Orthorhombic Tb2Co2NiSi4 from first principles

The starting structure is that of Zr2Ni3Si4 (Cmce), with Zr replaced by Tb, and the Ni on one of its sites replaced by Co.

VASP relaxed the atoms and the lattice in PBE, with PBE PAW potentials (Si, Co, Ni_pv, Tb_3), a 520 eV cutoff, Gaussian smearing of 0.1 eV and 5×5×4 k-points along the computed cell's own vectors. The spins are collinear and spin–orbit coupling is left out, so no moment has an orbital part. An atom's moment is the part within a sphere round it, so the atoms' moments needn't add up to the cell's.

Computing times, on virtual CPUs of a shared server
Method | k-points | Work | Runs | Total CPU time
PBE (VASP) | 5×5×4 | 1 cell of 18 atoms, relaxed | 4 | 3.1 h
A total includes any relaxation, mostly from another method's geometry, and further runs for band edges, spin states, other properties or references, whose cells and meshes can differ.

The 4f electrons of Tb are frozen in the core, as in Tb³⁺, so no computed moment includes theirs. By Hund's rules the free ion has 9 μB, from spin and orbit together, and a crystal's field can lower that. The PBE formation energy is against the pure elements, each relaxed by the same method, and has no fitted corrections. In a test on known compounds, such values lay typically 0.05 eV per atom from measured enthalpies, and over 0.18 in one case of ten. It doesn't show whether the crystal is stable against other compounds.

The crystal is orthorhombic, Cmce (No. 64), with a = 5.347 Å, b = 14.312 Å, c = 7.041 Å. These and the sites are of the conventional cell, and the computed one has 18 atoms.

Element | Site | Position | Spin moment in PBE, without the 4f electrons of Tb (μB)
Si | 8e | 1/4, 0.4330, 1/4 | 0.00
Si | 8f | 0, 0.1869, 0.0160 | 0.00
Co | 8e | 1/4, 0.2703, 1/4 | 0.00
Ni | 4a | 0, 0, 0 | 0.00
Tb | 8f | 0, 0.1078, 0.4010 | 0.00

Net spin moment of the 18-atom cell, without the 4f electrons of Tb: PBE gives 0.00 μB
Formation energy: PBE gives −0.686 eV/atom
Volume: PBE gives 14.97 Å³ per atom

In PBE the state given has no atom with a moment of 0.1 μB or more, and no gap or one of under 0.1 eV. Its spins started with sizes of 2.5 μB on Co and 1.5 μB on Ni. The crystal was first relaxed from a start with parallel spins, and two other patterns of signs were then tried at that geometry. Both ended with much the same moments as the first. An order that wasn't tried may lie lower. The relaxation kept the symmetry of the atoms and their starting spins. Any distortions of under 0.02 Å were then averaged out.